Computed properties of MnPt2Ni9 (P-3m1)

The starting structure is that of PtNi3 (Pm-3m), with 1/3 of the Pt replaced by Mn in one ordered arrangement.

How was it computed?
VASP relaxed the cell in PBEsol, with PBE PAW potentials (Mn_pv, Ni, Pt), a 500 eV cutoff, Gaussian smearing of 0.1 eV. That geometry also served for r2SCAN (VASP). A copy was also relaxed with the machine-learned potential SevenNet-l3i5.

Computing times, on virtual CPUs of a shared server
Method | k-points | One run
PBEsol (VASP) | 7×7×5 | 2.2 min on 8 CPUs
r2SCAN (VASP) | 7×7×5 | 4.9 min on 12 CPUs
SevenNet-l3i5 | n/a | under 1 s on 1 CPU
One run is the wall time to compute the 12-atom cell from scratch, at fixed geometry with those k-points, plus any analysis of its bands, orbitals and charges, which differs between methods.

The density of states is a broadened average over interpolated bands, and can be 20% or more from the value at the Fermi level itself. The formation energy's elemental references include antiferromagnetic fcc Mn. The spins were started parallel, and another order may lie lower.

Where are the atoms?
data_MnPt2Ni9
_symmetry_space_group_name_H-M 'P-3m1'
_symmetry_Int_Tables_number 164
_cell_length_a 5.053
_cell_length_b 5.053
_cell_length_c 6.195
_cell_angle_alpha 90
_cell_angle_beta 90
_cell_angle_gamma 120
loop_
_atom_site_label
_atom_site_fract_x
_atom_site_fract_y
_atom_site_fract_z
Mn1 0 0 0
Ni1 0.1655 0.331 0.3304
Ni2 0 0.5 0
Pt1 0.6667 0.3333 0.3289

What does the calculation predict?
Property | PBEsol | SevenNet-l3i5 | r2SCAN
Formation energy (eV/atom) | −0.068 | −0.060 | n/a
Spin moment per atom (μB) | 0.77 | n/a | 0.94
Volume per atom (Å³) | 11.42 | 11.75 | n/a
Bulk modulus (GPa) | n/a | 196 | n/a
Density of states within 0.4 eV of E_F (states/eV per atom) | 1.33 | n/a | 0.85

It has no band gap in PBEsol, and the states at the Fermi level are mainly Ni d.

What is known of its stability?
At 0 K, SevenNet-l3i5 finds no imaginary vibration in a supercell of 48 atoms.